Computed properties of ZnAl2HfN4 (I-42m)

ZnAl2HfN4 was modelled from ZnAl2GeN4 (I-42m) by replacing Ge by Hf.

The geometry is from r2SCAN (our DFT code, 500 eV cutoff) under symmetry constraints. Values from the hybrid HSE06 (our DFT code), PBEsol (our DFT code) and r2SCAN+SOC (our DFT code) follow a separate relaxation.

Computing times, on virtual CPUs of a shared AMD EPYC server
Method | k-points | One run
r2SCAN (our DFT code) | 7×7×7 | 31 s on 1 CPU
PBEsol (our DFT code) | 7×7×7 | 27 s on 1 CPU
r2SCAN+SOC (our DFT code) | 7×7×7 | 75 s on 1 CPU
DD-RSH-CAM (VASP) | 4×4×4 | not given
HSE06 (our DFT code) | 4×4×4 | 48 s on 1 CPU
RPA@r2SCAN (VASP) | n/a | not given
One run is the wall time to compute the 8-atom cell from scratch, at fixed geometry with those k-points, plus any analysis of its bands, orbitals and charges, which differs between methods. One run of DD-RSH-CAM (VASP) leaves out the run for its permittivity. Semilocal runs correct the energies, forces and stresses of HSE06 (our DFT code) for a coarse k-mesh, and a single run's time leaves them out. The RPA's time for a cell covers about twenty starts of its program, on the primitive cell and several k-meshes, which count as one run.

The HSE06 k-mesh is coarse, which can put its gap about 0.05 eV off.

The crystal is tetragonal, I-42m (No. 121), with a = 4.500 Å, c = 9.357 Å. Its sites are N 8i (0.251, 0.251, 0.137); Al 4d (0, 1/2, 1/4); Zn 2a (0, 0, 0); Hf 2b (0, 0, 1/2). Hf has 4 N at 2.04 Å; Al has 4 N at 1.91 Å; Zn has 4 N at 2.05 Å.

Band gap (eV): r2SCAN gives 3.03, HSE06 gives 3.71, PBEsol gives 2.51, r2SCAN+SOC gives 2.98
Formation energy (eV/atom): r2SCAN gives −1.300, HSE06 gives −1.168, PBEsol gives −1.163, r2SCAN+SOC gives −1.300
Volume per atom (Å³): r2SCAN gives 11.84, HSE06 gives 11.87, PBEsol gives 11.80, r2SCAN+SOC gives 11.84
Mean static permittivity: r2SCAN gives 9.7, PBEsol gives 10.3
Bulk modulus (GPa): HSE06 gives 182, PBEsol gives 178
Harmonic-mean electron mass (m_e): r2SCAN gives 0.491, HSE06 gives 0.459, PBEsol gives 0.494, r2SCAN+SOC gives 0.492
Harmonic-mean hole mass (m_e): r2SCAN+SOC gives 2.16
Long-wavelength refractive index: r2SCAN gives 2.32, PBEsol gives 2.43
Shear modulus (GPa): HSE06 gives 80, PBEsol gives 73

In r2SCAN the gap is indirect; the valence edge is mainly N p. Local-orbital vdW-DF2 in the program SIESTA disagrees on the volume per atom, giving 12.77 Å³.

At 0 K, r2SCAN finds no imaginary vibration at the zone centre. The RPA's numerical error is about 5 meV per atom in a crystal with a clear gap and 15 in one without, or at times three times that, so it doesn't resolve smaller differences. In RPA@r2SCAN (VASP), at the r2SCAN geometry, this crystal's formation energy from the elements is −1.231 eV/atom.